Computed properties of HfW4N5 (Cm)

HfW4N5 was modelled from NbW4N5 (Cm; itself made from WN by substitution) by replacing Nb by Hf.

How was it computed?
We optimised the atoms and lattice with plane-wave PBE in VASP, keeping the symmetry. For comparison we relaxed it with the machine-learned potential PET-OMat-S.

Computing times, on virtual CPUs of a shared server
Method | k-points | One run
PBE (VASP) | 11×5×11 | 2.8 min on 4 CPUs
SCAN (VASP) | 11×5×11 | 4.4 min on 4 CPUs
PET-OMat-S | n/a | under 1 s on 1 CPU
One run is the wall time to compute the 10-atom cell from scratch, at fixed geometry with those k-points, plus any analysis of its bands, orbitals and charges, which differs between methods.

The density of states is a broadened average over interpolated bands, and can be 20% or more from the value at the Fermi level itself.

Where are the atoms?
data_HfW4N5
_symmetry_space_group_name_H-M 'Cm'
_symmetry_Int_Tables_number 8
_cell_length_a 12.642
_cell_length_b 2.905
_cell_length_c 5.831
_cell_angle_alpha 90
_cell_angle_beta 96.49
_cell_angle_gamma 90
loop_
_atom_site_label
_atom_site_fract_x
_atom_site_fract_y
_atom_site_fract_z
N1 0.9318 0 0.7357
N2 0.3385 0 0.3312
N3 0.7317 0 0.932
N4 0.1306 0 0.5351
N5 0.5333 0 0.13
Hf1 0.7004 0 0.2992
W1 0.0971 0 0.8922
W2 0.5004 0 0.4993
W3 0.9006 0 0.1001
W4 0.3023 0 0.7118

What does the calculation predict?
Method | Formation energy (eV/atom) | Volume per atom (Å³) | Bulk modulus (GPa) | Density of states at E_F (states/eV per atom)
PBE | −0.439 | 10.64 | n/a | 0.44
PET-OMat-S | −0.524 | 10.65 | 330 | n/a

It has no band gap in PBE, and the states at the Fermi level are mainly W d.

What is known of its stability?
At 0 K, PET-OMat-S finds no imaginary vibration in a supercell of 20 atoms.